Computed properties of MgPdCuGa (F-43m)

This crystal was built from MgPtCuIn (F-43m) by replacing In by Ga, then replacing Pt by Pd.

Our DFT code relaxed the cell in r2SCAN, with our DFT code's soft PAW datasets, plane waves to 500 eV, Gaussian smearing of 0.1 eV. A copy was also relaxed with the hybrid HSE06 (our DFT code), PBEsol (VASP) and rVV10+SOC (our DFT code).

Computing times, on virtual CPUs of a shared AMD EPYC server
Method | k-points | One run
r2SCAN (our DFT code) | 10×10×10 | 33 s on 1 CPU
r2SCAN (VASP) | 10×10×10 | not given
PBEsol (VASP) | 10×10×10 | not given
rVV10+SOC (our DFT code) | 10×10×10 | 41 s on 1 CPU
revTPSS (VASP) | 10×10×10 | not given
HSE06 (our DFT code) | 8×8×8 | 63 s on 2 CPUs
HSE12s (our DFT code) | 8×8×8 | 36 s on 4 CPUs
RPA@r2SCAN (VASP) | n/a | not given
One run is the wall time to compute the 4-atom cell from scratch, at fixed geometry with those k-points, plus any analysis of its bands, orbitals and charges, which differs between methods. The RPA's time for a cell covers about twenty starts of its program, on the primitive cell and several k-meshes, which count as one run.

The Fermi velocity is from interpolated bands, which at times puts it 10 to 20% too low. HSE06 tends to make a metal's bands too wide and its moments too large, so a GGA is often nearer to measurement. The density of states is a broadened average over interpolated bands, and can be 20% or more from the value at the Fermi level itself.

The crystal is cubic (F-43m). Its primitive cell in extended XYZ format, in Å:
4
Lattice="0 3.0662 3.0662 3.0662 0 3.0662 3.0662 3.0662 0" pbc="T T T"
Mg 0 0 0
Cu 1.533 1.533 1.533
Ga 3.066 3.066 3.066
Pd 4.599 4.599 4.599

At 0 K, r2SCAN finds no imaginary vibration at the zone centre. The RPA's numerical error is about 5 meV per atom in a crystal with a clear gap and 15 in one without, or at times three times that, so it doesn't resolve smaller differences. In RPA@r2SCAN (VASP), at the r2SCAN geometry, this crystal's formation energy from the elements is −0.450 eV/atom.

Formation energy (eV/atom): r2SCAN gives −0.422, HSE06 gives −0.537, PBEsol gives −0.430, rVV10+SOC gives −0.383
Volume per atom (Å³): r2SCAN gives 14.41, HSE06 gives 14.67, PBEsol gives 14.28, rVV10+SOC gives 15.14
Bulk modulus (GPa): HSE06 gives 110, PBEsol gives 120, rVV10+SOC gives 101
Density of states at E_F (states/eV per atom): r2SCAN gives 0.29, HSE06 gives 0.25, PBEsol gives 0.30, rVV10+SOC gives 0.31
Shear modulus (GPa): HSE06 gives 38, PBEsol gives 34, rVV10+SOC gives 28
Highest phonon at Γ (cm⁻¹): r2SCAN gives 285, HSE06 gives 277, PBEsol gives 287, rVV10+SOC gives 264
Mean Fermi velocity (10⁵ m/s): r2SCAN gives 11.4, HSE06 gives 13.2, PBEsol gives 11.0, rVV10+SOC gives 10.6

It has no band gap in r2SCAN. It has none in HSE06 or HSE12s either.